Relaxed structures: Cu2CdGeTe4

In Cu2CdGeTe4, one Cu atom in 8 was replaced by Ca, Au or Hg. All runs used one cell of 32 atoms, in which the atoms and the lattice relaxed.

Ca substituting for Cu in Cu2CdGeTe4 (I-42m), 1 in 8, relaxed in r2SCAN:
{"group": "I-4", "cell": {"a": 8.859, "c": 24.437}, "sites": [["Ca", "2b", 0, 0, 0.5], ["Cd", "8g", 0.2392, 0.7542, 0.8704], ["Cu", "2a", 0, 0, 0], ["Cu", "2c", 0, 0.5, 0.25], ["Cu", "2d", 0, 0.5, 0.75], ["Cu", "4e", 0, 0, 0.2543], ["Cu", "4f", 0, 0.5, 0.503], ["Ge", "8g", 0.2395, 0.2451, 0.8716], ["Te", "8g", 0.0099, 0.2483, 0.9439], ["Te", "8g", 0.0129, 0.2795, 0.4323], ["Te", "8g", 0.013, 0.7471, 0.6937], ["Te", "8g", 0.0131, 0.755, 0.1981]]}

Ca substituting for Cu in Cu2CdGeTe4 (I-42m), 1 in 8, relaxed in PBEsol:
{"group": "I-4", "cell": {"a": 8.78, "c": 24.202}, "sites": [["Ca", "2b", 0, 0, 0.5], ["Cd", "8g", 0.2396, 0.7543, 0.8707], ["Cu", "2a", 0, 0, 0], ["Cu", "2c", 0, 0.5, 0.25], ["Cu", "2d", 0, 0.5, 0.75], ["Cu", "4e", 0, 0, 0.2546], ["Cu", "4f", 0, 0.5, 0.5032], ["Ge", "8g", 0.2385, 0.245, 0.8714], ["Te", "8g", 0.0085, 0.2482, 0.9446], ["Te", "8g", 0.011, 0.7469, 0.6943], ["Te", "8g", 0.0112, 0.755, 0.1989], ["Te", "8g", 0.0124, 0.2809, 0.4325]]}

Au substituting for Cu in Cu2CdGeTe4 (I-42m), 1 in 8, relaxed in r2SCAN:
{"group": "I-4", "cell": {"a": 8.784, "c": 24.071}, "sites": [["Au", "2b", 0, 0, 0.5], ["Cd", "8g", 0.2466, 0.7511, 0.8737], ["Cu", "2a", 0, 0, 0], ["Cu", "2c", 0, 0.5, 0.25], ["Cu", "2d", 0, 0.5, 0.75], ["Cu", "4e", 0, 0, 0.2519], ["Cu", "4f", 0, 0.5, 0.5016], ["Ge", "8g", 0.2474, 0.7517, 0.126], ["Te", "8g", 0.0136, 0.2612, 0.4402], ["Te", "8g", 0.0142, 0.7522, 0.1953], ["Te", "8g", 0.015, 0.749, 0.6934], ["Te", "8g", 0.015, 0.2492, 0.9436]]}

Au substituting for Cu in Cu2CdGeTe4 (I-42m), 1 in 8, relaxed in PBEsol:
{"group": "I-4", "cell": {"a": 8.713, "c": 23.873}, "sites": [["Au", "2b", 0, 0, 0.5], ["Cd", "8g", 0.2458, 0.7515, 0.8737], ["Cu", "2a", 0, 0, 0], ["Cu", "2c", 0, 0.5, 0.25], ["Cu", "2d", 0, 0.5, 0.75], ["Cu", "4e", 0, 0, 0.252], ["Cu", "4f", 0, 0.5, 0.5015], ["Ge", "8g", 0.2476, 0.7517, 0.126], ["Te", "8g", 0.011, 0.2614, 0.4408], ["Te", "8g", 0.0123, 0.7521, 0.1961], ["Te", "8g", 0.0126, 0.7489, 0.6941], ["Te", "8g", 0.0131, 0.2492, 0.9444]]}

Hg substituting for Cu in Cu2CdGeTe4 (I-42m), 1 in 8, relaxed in r2SCAN:
{"group": "I-4", "cell": {"a": 8.826, "c": 24.257}, "sites": [["Cd", "8g", 0.2409, 0.7517, 0.8719], ["Cu", "2a", 0, 0, 0], ["Cu", "2c", 0, 0.5, 0.25], ["Cu", "2d", 0, 0.5, 0.75], ["Cu", "4e", 0, 0, 0.2516], ["Cu", "4f", 0, 0.5, 0.5031], ["Ge", "8g", 0.2444, 0.2487, 0.873], ["Hg", "2b", 0, 0, 0.5], ["Te", "8g", 0.0098, 0.2695, 0.4375], ["Te", "8g", 0.0121, 0.2484, 0.9438], ["Te", "8g", 0.0123, 0.7491, 0.6943], ["Te", "8g", 0.0134, 0.7519, 0.196]]}

Hg substituting for Cu in Cu2CdGeTe4 (I-42m), 1 in 8, relaxed in PBEsol:
{"group": "I-4", "cell": {"a": 8.749, "c": 24.033}, "sites": [["Cd", "8g", 0.2411, 0.7518, 0.8719], ["Cu", "2a", 0, 0, 0], ["Cu", "2c", 0, 0.5, 0.25], ["Cu", "2d", 0, 0.5, 0.75], ["Cu", "4e", 0, 0, 0.2516], ["Cu", "4f", 0, 0.5, 0.5032], ["Ge", "8g", 0.2441, 0.2488, 0.8729], ["Hg", "2b", 0, 0, 0.5], ["Te", "8g", 0.0086, 0.2702, 0.4379], ["Te", "8g", 0.0106, 0.7491, 0.6949], ["Te", "8g", 0.0107, 0.2482, 0.9444], ["Te", "8g", 0.012, 0.7518, 0.1966]]}
